Relaxed structures: MgIrRhAl

Biaxial strain was applied to MgIrRhAl in the (001) plane. Positive strain is tensile. The atoms and the rest of the lattice relaxed, so that the only stress is the imposed one.

MgIrRhAl (F-43m), relaxed in PBEsol (Quantum ESPRESSO):
{"group": "F-43m", "cell": {"a": 6.037}, "sites": [["Al", "4b", 0, 0, 0.5], ["Ir", "4d", 0.25, 0.25, 0.75], ["Mg", "4a", 0, 0, 0], ["Rh", "4c", 0.25, 0.25, 0.25]]}

MgIrRhAl (F-43m), relaxed in LDA (VASP):
{"group": "F-43m", "cell": {"a": 6.001}, "sites": [["Al", "4b", 0, 0, 0.5], ["Ir", "4c", 0.25, 0.25, 0.25], ["Mg", "4a", 0, 0, 0], ["Rh", "4d", 0.25, 0.25, 0.75]]}

MgIrRhAl (F-43m), relaxed in SOGGA (VASP):
{"group": "F-43m", "cell": {"a": 6.027}, "sites": [["Al", "4b", 0, 0, 0.5], ["Ir", "4c", 0.25, 0.25, 0.25], ["Mg", "4a", 0, 0, 0], ["Rh", "4d", 0.25, 0.25, 0.75]]}

MgIrRhAl (F-43m), relaxed in SCAN (VASP):
{"group": "F-43m", "cell": {"a": 5.999}, "sites": [["Al", "4b", 0, 0, 0.5], ["Ir", "4d", 0.25, 0.25, 0.75], ["Mg", "4a", 0, 0, 0], ["Rh", "4c", 0.25, 0.25, 0.25]]}

MgIrRhAl (F-43m), relaxed in optB88-vdW (SIESTA):
{"group": "F-43m", "cell": {"a": 6.123}, "sites": [["Al", "4b", 0, 0, 0.5], ["Ir", "4d", 0.25, 0.25, 0.75], ["Mg", "4a", 0, 0, 0], ["Rh", "4c", 0.25, 0.25, 0.25]]}

MgIrRhAl (F-43m), +1% biaxial strain in the (001) plane, relaxed in r2SCAN (VASP):
{"group": "I-4m2", "cell": {"a": 4.32, "c": 6.008}, "sites": [["Al", "2b", 0, 0, 0.5], ["Ir", "2c", 0, 0.5, 0.25], ["Mg", "2a", 0, 0, 0], ["Rh", "2d", 0, 0.5, 0.75]]}

MgIrRhAl (F-43m), +1% biaxial strain in the (001) plane, relaxed in PBEsol (Quantum ESPRESSO):
{"group": "I-4m2", "cell": {"a": 4.312, "c": 5.993}, "sites": [["Al", "2b", 0, 0, 0.5], ["Ir", "2d", 0, 0.5, 0.75], ["Mg", "2a", 0, 0, 0], ["Rh", "2c", 0, 0.5, 0.25]]}

MgIrRhAl (F-43m), +1% biaxial strain in the (001) plane, relaxed in LDA (VASP):
{"group": "I-4m2", "cell": {"a": 4.286, "c": 5.956}, "sites": [["Al", "2b", 0, 0, 0.5], ["Ir", "2d", 0, 0.5, 0.75], ["Mg", "2a", 0, 0, 0], ["Rh", "2c", 0, 0.5, 0.25]]}

MgIrRhAl (F-43m), +1% biaxial strain in the (001) plane, relaxed in SOGGA (VASP):
{"group": "I-4m2", "cell": {"a": 4.304, "c": 5.982}, "sites": [["Al", "2b", 0, 0, 0.5], ["Ir", "2c", 0, 0.5, 0.25], ["Mg", "2a", 0, 0, 0], ["Rh", "2d", 0, 0.5, 0.75]]}

MgIrRhAl (F-43m), +1% biaxial strain in the (001) plane, relaxed in SCAN (VASP):
{"group": "I-4m2", "cell": {"a": 4.285, "c": 5.961}, "sites": [["Al", "2b", 0, 0, 0.5], ["Ir", "2c", 0, 0.5, 0.25], ["Mg", "2a", 0, 0, 0], ["Rh", "2d", 0, 0.5, 0.75]]}

MgIrRhAl (F-43m), +1% biaxial strain in the (001) plane, relaxed in optB88-vdW (SIESTA):
{"group": "I-4m2", "cell": {"a": 4.373, "c": 6.082}, "sites": [["Al", "2b", 0, 0, 0.5], ["Ir", "2c", 0, 0.5, 0.25], ["Mg", "2a", 0, 0, 0], ["Rh", "2d", 0, 0.5, 0.75]]}

MgIrRhAl (F-43m), +2% biaxial strain in the (001) plane, relaxed in r2SCAN (VASP):
{"group": "I-4m2", "cell": {"a": 4.363, "c": 5.97}, "sites": [["Al", "2b", 0, 0, 0.5], ["Ir", "2d", 0, 0.5, 0.75], ["Mg", "2a", 0, 0, 0], ["Rh", "2c", 0, 0.5, 0.25]]}

MgIrRhAl (F-43m), +2% biaxial strain in the (001) plane, relaxed in PBEsol (Quantum ESPRESSO):
{"group": "I-4m2", "cell": {"a": 4.354, "c": 5.952}, "sites": [["Al", "2b", 0, 0, 0.5], ["Ir", "2c", 0, 0.5, 0.25], ["Mg", "2a", 0, 0, 0], ["Rh", "2d", 0, 0.5, 0.75]]}

MgIrRhAl (F-43m), +2% biaxial strain in the (001) plane, relaxed in LDA (VASP):
{"group": "I-4m2", "cell": {"a": 4.328, "c": 5.915}, "sites": [["Al", "2b", 0, 0, 0.5], ["Ir", "2c", 0, 0.5, 0.25], ["Mg", "2a", 0, 0, 0], ["Rh", "2d", 0, 0.5, 0.75]]}

MgIrRhAl (F-43m), +2% biaxial strain in the (001) plane, relaxed in SOGGA (VASP):
{"group": "I-4m2", "cell": {"a": 4.347, "c": 5.941}, "sites": [["Al", "2b", 0, 0, 0.5], ["Ir", "2c", 0, 0.5, 0.25], ["Mg", "2a", 0, 0, 0], ["Rh", "2d", 0, 0.5, 0.75]]}

MgIrRhAl (F-43m), +2% biaxial strain in the (001) plane, relaxed in SCAN (VASP):
{"group": "I-4m2", "cell": {"a": 4.327, "c": 5.925}, "sites": [["Al", "2b", 0, 0, 0.5], ["Ir", "2c", 0, 0.5, 0.25], ["Mg", "2a", 0, 0, 0], ["Rh", "2d", 0, 0.5, 0.75]]}

MgIrRhAl (F-43m), +2% biaxial strain in the (001) plane, relaxed in optB88-vdW (SIESTA):
{"group": "I-4m2", "cell": {"a": 4.416, "c": 6.042}, "sites": [["Al", "2b", 0, 0, 0.5], ["Ir", "2d", 0, 0.5, 0.75], ["Mg", "2a", 0, 0, 0], ["Rh", "2c", 0, 0.5, 0.25]]}

MgIrRhAl (F-43m), +3% biaxial strain in the (001) plane, relaxed in r2SCAN (VASP):
{"group": "I-4m2", "cell": {"a": 4.406, "c": 5.934}, "sites": [["Al", "2b", 0, 0, 0.5], ["Ir", "2c", 0, 0.5, 0.25], ["Mg", "2a", 0, 0, 0], ["Rh", "2d", 0, 0.5, 0.75]]}

MgIrRhAl (F-43m), +3% biaxial strain in the (001) plane, relaxed in PBEsol (Quantum ESPRESSO):
{"group": "I-4m2", "cell": {"a": 4.397, "c": 5.915}, "sites": [["Al", "2b", 0, 0, 0.5], ["Ir", "2c", 0, 0.5, 0.25], ["Mg", "2a", 0, 0, 0], ["Rh", "2d", 0, 0.5, 0.75]]}

MgIrRhAl (F-43m), +3% biaxial strain in the (001) plane, relaxed in LDA (VASP):
{"group": "I-4m2", "cell": {"a": 4.371, "c": 5.877}, "sites": [["Al", "2b", 0, 0, 0.5], ["Ir", "2c", 0, 0.5, 0.25], ["Mg", "2a", 0, 0, 0], ["Rh", "2d", 0, 0.5, 0.75]]}

MgIrRhAl (F-43m), +3% biaxial strain in the (001) plane, relaxed in SOGGA (VASP):
{"group": "I-4m2", "cell": {"a": 4.39, "c": 5.904}, "sites": [["Al", "2b", 0, 0, 0.5], ["Ir", "2c", 0, 0.5, 0.25], ["Mg", "2a", 0, 0, 0], ["Rh", "2d", 0, 0.5, 0.75]]}

MgIrRhAl (F-43m), +3% biaxial strain in the (001) plane, relaxed in SCAN (VASP):
{"group": "I-4m2", "cell": {"a": 4.369, "c": 5.891}, "sites": [["Al", "2b", 0, 0, 0.5], ["Ir", "2d", 0, 0.5, 0.75], ["Mg", "2a", 0, 0, 0], ["Rh", "2c", 0, 0.5, 0.25]]}

MgIrRhAl (F-43m), +3% biaxial strain in the (001) plane, relaxed in optB88-vdW (SIESTA):
{"group": "I-4m2", "cell": {"a": 4.46, "c": 6.005}, "sites": [["Al", "2b", 0, 0, 0.5], ["Ir", "2c", 0, 0.5, 0.25], ["Mg", "2a", 0, 0, 0], ["Rh", "2d", 0, 0.5, 0.75]]}

MgIrRhAl (F-43m), +3% biaxial strain in the (001) plane, other dimensions held, relaxed in r2SCAN (VASP):
{"group": "I-4m2", "cell": {"a": 4.406, "c": 6.05}, "sites": [["Al", "2b", 0, 0, 0.5], ["Ir", "2c", 0, 0.5, 0.25], ["Mg", "2a", 0, 0, 0], ["Rh", "2d", 0, 0.5, 0.75]]}

MgIrRhAl (F-43m), +3% biaxial strain in the (001) plane, other dimensions held, relaxed in PBEsol (Quantum ESPRESSO):
{"group": "I-4m2", "cell": {"a": 4.397, "c": 6.037}, "sites": [["Al", "2b", 0, 0, 0.5], ["Ir", "2c", 0, 0.5, 0.25], ["Mg", "2a", 0, 0, 0], ["Rh", "2d", 0, 0.5, 0.75]]}

MgIrRhAl (F-43m), +3% biaxial strain in the (001) plane, other dimensions held, relaxed in LDA (VASP):
{"group": "I-4m2", "cell": {"a": 4.371, "c": 6.001}, "sites": [["Al", "2b", 0, 0, 0.5], ["Ir", "2c", 0, 0.5, 0.25], ["Mg", "2a", 0, 0, 0], ["Rh", "2d", 0, 0.5, 0.75]]}

MgIrRhAl (F-43m), +3% biaxial strain in the (001) plane, other dimensions held, relaxed in SOGGA (VASP):
{"group": "I-4m2", "cell": {"a": 4.39, "c": 6.027}, "sites": [["Al", "2b", 0, 0, 0.5], ["Ir", "2c", 0, 0.5, 0.25], ["Mg", "2a", 0, 0, 0], ["Rh", "2d", 0, 0.5, 0.75]]}

MgIrRhAl (F-43m), +3% biaxial strain in the (001) plane, other dimensions held, relaxed in SCAN (VASP):
{"group": "I-4m2", "cell": {"a": 4.369, "c": 5.999}, "sites": [["Al", "2b", 0, 0, 0.5], ["Ir", "2d", 0, 0.5, 0.75], ["Mg", "2a", 0, 0, 0], ["Rh", "2c", 0, 0.5, 0.25]]}

MgIrRhAl (F-43m), +3% biaxial strain in the (001) plane, other dimensions held, relaxed in optB88-vdW (SIESTA):
{"group": "I-4m2", "cell": {"a": 4.46, "c": 6.123}, "sites": [["Al", "2b", 0, 0, 0.5], ["Ir", "2c", 0, 0.5, 0.25], ["Mg", "2a", 0, 0, 0], ["Rh", "2d", 0, 0.5, 0.75]]}
